Sc2InP (R-3m)

Sc2InP was built from Sc2InN (R-3m) by replacing N by P.

How was it computed?
The geometry is from r2SCAN (VASP, 520 eV cutoff) under symmetry constraints. Single-point runs followed with RPA@r2SCAN (VASP). Values from PBEsol (VASP) and the machine-learned potential MACE-MPA-0 follow a separate relaxation.

Computing times, on virtual CPUs of a shared Intel Xeon server
Method | k-points | One run
r2SCAN (VASP) | 13×13×13 | not given
r2SCAN (GPAW) | 13×13×13 | 32 min on 8 CPUs
PBEsol (VASP) | 13×13×13 | not given
TPSS (VASP) | 13×13×13 | not given
RPA@r2SCAN (VASP) | n/a | not given
MACE-MPA-0 | n/a | under 1 s on 1 CPU
One run is the wall time to compute the 4-atom cell from scratch, at fixed geometry with those k-points, plus any analysis of its bands, orbitals and charges, which differs between methods. The RPA's time for a cell covers about twenty starts of its program, on the primitive cell and several k-meshes, which count as one run.

The formation energy's elemental references include orthorhombic P. The RPA's numerical error is about 5 meV per atom in a crystal with a clear gap and 15 in one without, or at times three times that, so it doesn't resolve smaller differences. The Fermi velocity is from interpolated bands, which at times puts it 10 to 20% too low. The density of states is a broadened average over interpolated bands, and can be 20% or more from the value at the Fermi level itself.

What does the calculation predict?
Property | r2SCAN | PBEsol | RPA@r2SCAN | MACE-MPA-0
Formation energy (eV/atom) | −1.073 | −0.974 | −0.989 | −0.950
Volume per atom (Å³) | 21.99 | 21.22 | n/a | 22.15
Bulk modulus (GPa) | n/a | n/a | n/a | 68
Density of states at E_F (states/eV per atom) | 0.48 | 0.55 | n/a | n/a
Mean Fermi velocity (10⁵ m/s) | 5.0 | 4.3 | n/a | n/a

It has no band gap in r2SCAN, and the states at the Fermi level are mainly Sc d. GAM in the program VASP disagrees on the formation energy, giving −0.556 eV/atom.

What is known of its stability?
At 0 K, MACE-MPA-0 finds no imaginary vibration in a supercell of 16 atoms.

Where are the atoms?
The crystal is trigonal (R-3m). Its primitive cell in extended XYZ format, in Å:
4
Lattice="0 3.6557 0 0 1.8279 3.1659 7.6003 -1.8279 -1.0553" pbc="T T T"
P 3.8 1.828 1.055
Sc 5.296 0 0
Sc 2.304 3.656 2.111
In 0 0 0